Relaxed structures: MgTiO3

In MgTiO3, one Mg atom in 8 was replaced by Ag, In or Au. All runs used one cell of 40 atoms, in which the atoms and the lattice relaxed.

MgTiO3 (R-3), relaxed in HSE03:
{"group": "R-3", "cell": {"a": 5.045, "c": 13.874}, "sites": [["Mg", "6c", 0, 0, 0.1448], ["O", "18f", 0.0173, 0.3726, 0.9205], ["Ti", "6c", 0, 0, 0.3553]]}

Ag substituting for Mg in MgTiO3 (R-3), 1 in 8, spin-polarized, relaxed in r2SCAN:
{"group": "R3", "cell": {"a": 10.157, "c": 13.996}, "sites": [["Ag", "3a", 0, 0, 0.8563], ["Mg", "3a", 0, 0, 0.1455], ["Mg", "9b", 0.0007, 0.4994, 0.8555], ["Mg", "9b", 0.0018, 0.5015, 0.1458], ["O", "9b", 0.0049, 0.844, 0.7406], ["O", "9b", 0.0079, 0.323, 0.0825], ["O", "9b", 0.0087, 0.8239, 0.0788], ["O", "9b", 0.019, 0.1742, 0.5857], ["O", "9b", 0.0194, 0.6734, 0.5855], ["O", "9b", 0.1436, 0.4673, 0.5892], ["O", "9b", 0.1559, 0.0094, 0.2547], ["O", "9b", 0.1757, 0.1551, 0.4134], ["Ti", "3a", 0, 0, 0.3555], ["Ti", "3a", 0, 0, 0.6423], ["Ti", "9b", 0.1648, 0.3349, 0.6892], ["Ti", "9b", 0.1662, 0.8292, 0.9793]]}

Ag substituting for Mg in MgTiO3 (R-3), 1 in 8, spin-polarized, relaxed in PBEsol:
{"group": "R3", "cell": {"a": 10.143, "c": 13.968}, "sites": [["Ag", "3a", 0, 0, 0.8557], ["Mg", "3a", 0, 0, 0.1451], ["Mg", "9b", 0.0008, 0.4995, 0.856], ["Mg", "9b", 0.0014, 0.5012, 0.1454], ["O", "9b", 0.0052, 0.8448, 0.7405], ["O", "9b", 0.008, 0.3224, 0.0822], ["O", "9b", 0.0087, 0.8233, 0.0789], ["O", "9b", 0.0197, 0.1747, 0.5858], ["O", "9b", 0.0198, 0.6738, 0.5859], ["O", "9b", 0.1446, 0.4684, 0.589], ["O", "9b", 0.1561, 0.0102, 0.2548], ["O", "9b", 0.1757, 0.1547, 0.4135], ["Ti", "3a", 0, 0, 0.3553], ["Ti", "3a", 0, 0, 0.6426], ["Ti", "9b", 0.1651, 0.335, 0.6888], ["Ti", "9b", 0.1661, 0.8294, 0.9796]]}

Ag substituting for Mg in MgTiO3 (R-3), 1 in 8, spin-polarized, relaxed in r2SCAN+D3(BJ):
{"group": "R3", "cell": {"a": 10.126, "c": 13.924}, "sites": [["Ag", "3a", 0, 0, 0.8568], ["Mg", "3a", 0, 0, 0.1455], ["Mg", "9b", 0.0008, 0.4996, 0.8556], ["Mg", "9b", 0.0019, 0.5015, 0.1458], ["O", "9b", 0.0045, 0.8438, 0.7407], ["O", "9b", 0.0082, 0.3232, 0.0825], ["O", "9b", 0.0089, 0.8244, 0.0789], ["O", "9b", 0.0188, 0.1744, 0.5856], ["O", "9b", 0.0194, 0.6737, 0.5854], ["O", "9b", 0.1436, 0.4672, 0.5887], ["O", "9b", 0.1557, 0.0091, 0.2546], ["O", "9b", 0.1759, 0.1554, 0.4137], ["Ti", "3a", 0, 0, 0.3556], ["Ti", "3a", 0, 0, 0.6424], ["Ti", "9b", 0.1648, 0.3347, 0.6892], ["Ti", "9b", 0.1663, 0.8293, 0.9793]]}

In substituting for Mg in MgTiO3 (R-3), 1 in 8, relaxed in r2SCAN:
{"group": "R3", "cell": {"a": 10.165, "c": 13.962}, "sites": [["In", "3a", 0, 0, 0.8573], ["Mg", "3a", 0, 0, 0.1456], ["Mg", "9b", 0.0013, 0.501, 0.8552], ["Mg", "9b", 0.0057, 0.5025, 0.1449], ["O", "9b", 0.0059, 0.8482, 0.7443], ["O", "9b", 0.008, 0.8245, 0.0792], ["O", "9b", 0.0085, 0.3226, 0.0814], ["O", "9b", 0.0185, 0.175, 0.5857], ["O", "9b", 0.0206, 0.6744, 0.5858], ["O", "9b", 0.1508, 0.4745, 0.5871], ["O", "9b", 0.1558, 0.0082, 0.2543], ["O", "9b", 0.1769, 0.1557, 0.4136], ["Ti", "3a", 0, 0, 0.3535], ["Ti", "3a", 0, 0, 0.6403], ["Ti", "9b", 0.1667, 0.3348, 0.6891], ["Ti", "9b", 0.168, 0.8284, 0.9806]]}

In substituting for Mg in MgTiO3 (R-3), 1 in 8, relaxed in PBEsol:
{"group": "R3", "cell": {"a": 10.154, "c": 13.947}, "sites": [["In", "3a", 0, 0, 0.8579], ["Mg", "3a", 0, 0, 0.1451], ["Mg", "9b", 0.0013, 0.501, 0.8558], ["Mg", "9b", 0.0053, 0.5022, 0.1445], ["O", "9b", 0.0062, 0.8485, 0.7439], ["O", "9b", 0.0082, 0.8239, 0.079], ["O", "9b", 0.0085, 0.322, 0.0814], ["O", "9b", 0.0191, 0.1751, 0.5858], ["O", "9b", 0.0213, 0.6744, 0.5858], ["O", "9b", 0.1497, 0.4735, 0.5871], ["O", "9b", 0.1558, 0.0088, 0.2544], ["O", "9b", 0.1766, 0.155, 0.4136], ["Ti", "3a", 0, 0, 0.3534], ["Ti", "3a", 0, 0, 0.6408], ["Ti", "9b", 0.1665, 0.3347, 0.6887], ["Ti", "9b", 0.1679, 0.8285, 0.9809]]}

In substituting for Mg in MgTiO3 (R-3), 1 in 8, relaxed in r2SCAN+D3(BJ):
{"group": "R3", "cell": {"a": 10.134, "c": 13.896}, "sites": [["In", "3a", 0, 0, 0.8575], ["Mg", "3a", 0, 0, 0.1457], ["Mg", "9b", 0.0013, 0.501, 0.8552], ["Mg", "9b", 0.0057, 0.5024, 0.145], ["O", "9b", 0.0055, 0.848, 0.7444], ["O", "9b", 0.0083, 0.8249, 0.0793], ["O", "9b", 0.0086, 0.3229, 0.0814], ["O", "9b", 0.0183, 0.1752, 0.5856], ["O", "9b", 0.0205, 0.6746, 0.5856], ["O", "9b", 0.1507, 0.4743, 0.5868], ["O", "9b", 0.1557, 0.0079, 0.2541], ["O", "9b", 0.1771, 0.1561, 0.4139], ["Ti", "3a", 0, 0, 0.3536], ["Ti", "3a", 0, 0, 0.6403], ["Ti", "9b", 0.1667, 0.3347, 0.689], ["Ti", "9b", 0.168, 0.8283, 0.9806]]}

Au substituting for Mg in MgTiO3 (R-3), 1 in 8, spin-polarized, relaxed in r2SCAN:
40
Lattice="0.0005 -5.8453 -4.6408 -5.126 2.9879 -4.7222 5.0416 2.9386 -4.6614" pbc="T T T"
Mg -0.091 0.083 -11.994
O -1.608 -0.025 -10.468
O 0.617 1.39 -10.458
O 0.798 -1.253 -10.43
Ti -2.554 -1.419 -9.657
Ti 2.474 -1.367 -9.607
Ti -0.09 2.942 -9.646
Ti -0.053 0.049 -9.048
O -3.314 -2.788 -8.269
O -1.063 -1.323 -8.253
O -0.916 4.297 -8.277
O 1.811 -2.826 -8.168
O 4.049 -1.324 -8.211
O -3.465 -0.089 -8.233
O 1.623 -0.141 -8.215
O -0.743 1.586 -8.23
O 1.498 3.059 -8.178
Mg -0.055 -2.869 -7.307
Mg -2.583 1.517 -7.334
Mg 2.475 1.49 -7.284
Mg 2.505 -1.455 -6.664
Mg -2.602 -1.424 -6.725
Mg -0.038 2.967 -6.71
O -1.685 0.174 -5.86
O -1.937 2.93 -5.888
O -1.59 -2.99 -5.803
O 0.663 -1.505 -5.777
O 3.382 0.181 -5.77
O -4.006 1.191 -5.795
O 0.974 1.399 -5.811
O 0.875 -4.091 -5.736
O 3.119 2.878 -5.748
Ti -0.06 0.069 -5.027
Ti -2.625 1.485 -4.4
Ti 0.02 -2.89 -4.335
Ti 2.526 1.507 -4.342
O -0.897 1.496 -3.799
O -0.774 -1.341 -3.587
O 1.566 0.086 -3.575
Au 0 0.054 -2.008

Au substituting for Mg in MgTiO3 (R-3), 1 in 8, spin-polarized, relaxed in r2SCAN+D3(BJ):
40
Lattice="0.0006 -5.8305 -4.6191 -5.1128 2.9771 -4.6958 5.0329 2.9303 -4.6386" pbc="T T T"
Mg -0.087 0.08 -11.932
O 0.796 -1.252 -10.38
O -1.6 -0.026 -10.415
O 0.623 1.383 -10.407
Ti -2.546 -1.418 -9.608
Ti 2.471 -1.366 -9.559
Ti -0.087 2.931 -9.597
Ti -0.049 0.046 -9
O -3.308 -2.782 -8.224
O -1.058 -1.322 -8.207
O 4.044 -1.325 -8.17
O -3.452 -0.092 -8.189
O 1.624 -0.142 -8.168
O -0.74 1.581 -8.184
O -0.908 4.284 -8.232
O 1.806 -2.819 -8.125
O 1.498 3.046 -8.137
Mg -0.054 -2.862 -7.27
Mg -2.574 1.51 -7.297
Mg 2.47 1.485 -7.248
Mg -2.594 -1.423 -6.69
Mg -0.035 2.957 -6.675
Mg 2.502 -1.453 -6.631
O -1.927 2.918 -5.86
O -1.585 -2.983 -5.776
O 0.665 -1.503 -5.751
O -1.681 0.173 -5.831
O -3.997 1.186 -5.771
O 0.973 1.395 -5.783
O 0.874 -4.08 -5.714
O 3.374 0.18 -5.745
O 3.112 2.869 -5.724
Ti -0.058 0.066 -5.001
Ti -2.618 1.48 -4.377
Ti 0.02 -2.884 -4.314
Ti 2.523 1.502 -4.32
O -0.891 1.492 -3.778
O -0.774 -1.341 -3.568
O 1.565 0.083 -3.557
Au 0 0.049 -1.994
